Relaxed structures: Hf4Fe

The outermost plane of Hf on both faces of a (100) film of Hf4Fe was replaced by Sc, Zr or Ta. The film has 15 atoms in its cell. They relaxed, at the in-plane lattice that an earlier step gave it.

A (100) film of Hf4Fe, about 12 Å thick, spin-polarized, relaxed in PBEsol:
15
Lattice="7.6718 0 0 0 3.1957 0 0 0 24.1855" pbc="T T F"
Hf 0.103 1.598 6.872
Hf 5.333 0 7.631
Hf 1.823 0 8.662
Fe 3.811 1.598 8.839
Hf 6.858 1.598 9.756
Hf 4.451 0 10.646
Hf 1.813 1.598 11.373
Fe 0 0 12.093
Hf 5.859 1.598 12.813
Hf 3.221 0 13.539
Hf 0.814 1.598 14.429
Fe 3.861 1.598 15.346
Hf 5.849 0 15.523
Hf 2.338 0 16.554
Hf 7.569 1.598 17.314

A (100) film of Hf4Fe, about 12 Å thick, with Sc for the outermost Hf, relaxed in PBEsol:
15
Lattice="7.6718 0 0 0 3.1957 0 0 0 23.4421" pbc="T T F"
Sc 0.136 1.598 6.395
Hf 5.281 0 7.277
Hf 1.804 0 8.359
Fe 3.789 1.598 8.459
Hf 6.852 1.598 9.364
Hf 4.442 0 10.274
Hf 1.805 1.598 11.005
Fe 0 0 11.721
Hf 5.867 1.598 12.437
Hf 3.23 0 13.169
Hf 0.82 1.598 14.078
Fe 3.883 1.598 14.983
Hf 5.868 0 15.083
Hf 2.391 0 16.165
Sc 7.536 1.598 17.047

A (100) film of Hf4Fe, about 12 Å thick, with Zr for the outermost Hf, relaxed in PBEsol:
15
Lattice="7.6718 0 0 0 3.1957 0 0 0 23.4421" pbc="T T F"
Zr 0.109 1.598 6.473
Hf 5.323 0 7.267
Hf 1.824 0 8.286
Fe 3.803 1.598 8.476
Hf 6.854 1.598 9.389
Hf 4.452 0 10.281
Hf 1.812 1.598 10.997
Fe 0 0 11.721
Hf 5.86 1.598 12.445
Hf 3.22 0 13.161
Hf 0.818 1.598 14.053
Fe 3.868 1.598 14.966
Hf 5.848 0 15.156
Hf 2.349 0 16.175
Zr 7.563 1.598 16.969
